Tetragonal Li3CrO8 from first principles

Li3CrO8 was built from K3CrO8 (I-42m) by replacing K by Li.

How was it computed?
We optimised the atoms and lattice with plane-wave PBEsol in VASP, keeping the symmetry. We then ran the hybrid HSE06 (Quantum ESPRESSO) on the result.

Computing times, on virtual CPUs of a shared AMD EPYC server
Method | k-points | One run
PBEsol (VASP) | 6×6×6 | not given
r2SCAN (VASP) | 6×6×6 | not given
HSE06 (Quantum ESPRESSO) | 3×3×3 | 13 min on 16 CPUs
RS-DDH (VASP) | 3×3×3 | not given
PBEsol+DMFT (w2dynamics) | 8×8×8 | not given
One run is the wall time to compute the 12-atom cell from scratch, at fixed geometry with those k-points, plus any analysis of its bands, orbitals and charges, which differs between methods. One run of RS-DDH (VASP) leaves out the run for its permittivity. DMFT's k-points and times are for primitive cells, which can have fewer atoms, and one run covers its bands and all the iterations of its loop.

The cell's proportions changed by 26% as it relaxed. The HSE06 k-mesh misses a band edge, which was reached by a step of 0.16 eV along the PBEsol bands. Bulk Li3CrO8 was computed with parallel spins. At its relaxed geometry under PBEsol, one antiparallel start ends within 15 meV per magnetic atom, so the true order is left open.

Where are the atoms?
The crystal is tetragonal (I-42m). Its primitive cell in extended XYZ format, in Å:
12
Lattice="-2.7323 2.7323 3.8842 2.7323 -2.7323 3.8842 2.7323 2.7323 -3.8842" pbc="T T T"
O 0.978 0.978 2.567
O 0.978 -0.978 5.202
O 1.754 1.754 -1.317
O -0.978 0.978 5.202
O 1.332 1.332 3.916
O 1.332 -1.332 3.852
O 1.401 1.401 0.032
O -1.332 1.332 3.852
Li 0 0 0
Li 0 2.732 1.942
Li 2.732 0 1.942
Cr 0 0 3.884

What does the calculation predict?
Property | Method and value
Band gap (eV) | PBEsol gives 0.93, HSE06 gives 3.24
Formation energy (eV/atom) | PBEsol gives −1.218
Spin moment per atom (μB) | PBEsol gives 0.08, HSE06 gives 0.08
Volume per atom (Å³) | PBEsol gives 9.67

In PBEsol the valence edge is mainly Cr d and O p; the conduction edge is mainly Cr d. The hybrid RS-DDH in the program VASP disagrees on the band gap, giving 4.29 eV. The machine-learned potential SevenNet-0+D3(BJ) has no result, as it relaxes the crystal to another structure. Dynamical mean-field theory (PBEsol+DMFT in w2dynamics; U = 5.7 eV and J = 0.7 eV on Cr d; a static U of 8 eV on O p) describes the paramagnet at 600 K. Such results depend on U and J, and a gap is typically 0.6 eV off. The paramagnet is an insulator, whose states are 77% Cr d just below the gap and 87% just above. It has a gap of about 1.4 eV and unscreened d moments of up to 1.1 μB.